Computed properties of Ge5SnS5Se (Pm)

This crystal was built from Pb5SnS5Se (Pm; itself made from PbS by substitution) by replacing Pb by Ge.

How was it computed?
GPAW relaxed the cell in PBEsol, with GPAW's PBE PAW data sets, plane waves to 550 eV, Gaussian smearing of 0.1 eV. A copy was also relaxed with the machine-learned potential PET-OMat-S.

Computing times, on virtual CPUs of a shared Intel Xeon server
Method | k-points | One run
PBEsol (GPAW) | 5×9×4 | 3.7 min on 4 CPUs
HSE06 (VASP) | 3×5×2 | not given
PET-OMat-S | n/a | under 1 s on 1 CPU
One run is the wall time to compute the 12-atom cell from scratch, at fixed geometry with those k-points, plus any analysis of its bands, orbitals and charges, which differs between methods.

The formation energy's elemental references include the S8 molecule.

Where are the atoms?
data_Ge5SnS5Se
_symmetry_space_group_name_H-M 'Pm'
_symmetry_Int_Tables_number 6
_cell_length_a 6.657
_cell_length_b 3.824
_cell_length_c 9.654
_cell_angle_alpha 90
_cell_angle_beta 90.44
_cell_angle_gamma 90
loop_
_atom_site_label
_atom_site_fract_x
_atom_site_fract_y
_atom_site_fract_z
S1 0.6699 0 0.8461
S2 0.5018 0.5 0.5233
S3 0.3494 0 0.1582
S4 0.1626 0.5 0.8476
S5 0.8182 0.5 0.1736
Se1 0.9928 0 0.5188
Sn1 0.1719 0.5 0.3215
Ge1 0.003 0 0.9807
Ge2 0.8206 0.5 0.6708
Ge3 0.6663 0 0.3108
Ge4 0.4991 0.5 0.9879
Ge5 0.3443 0 0.6608

Sn has 4 S at 2.74 to 2.92 and 2 Se at 2.96 Å.

What is known of its stability?
At 0 K, PET-OMat-S finds no imaginary vibration in a supercell of 48 atoms.

What does the calculation predict?
Property | PBEsol | PET-OMat-S
Formation energy (eV/atom) | −0.309 | −0.251
Volume per atom (Å³) | 20.48 | 22.44
Bulk modulus (GPa) | n/a | 35

It has no band gap in PBEsol.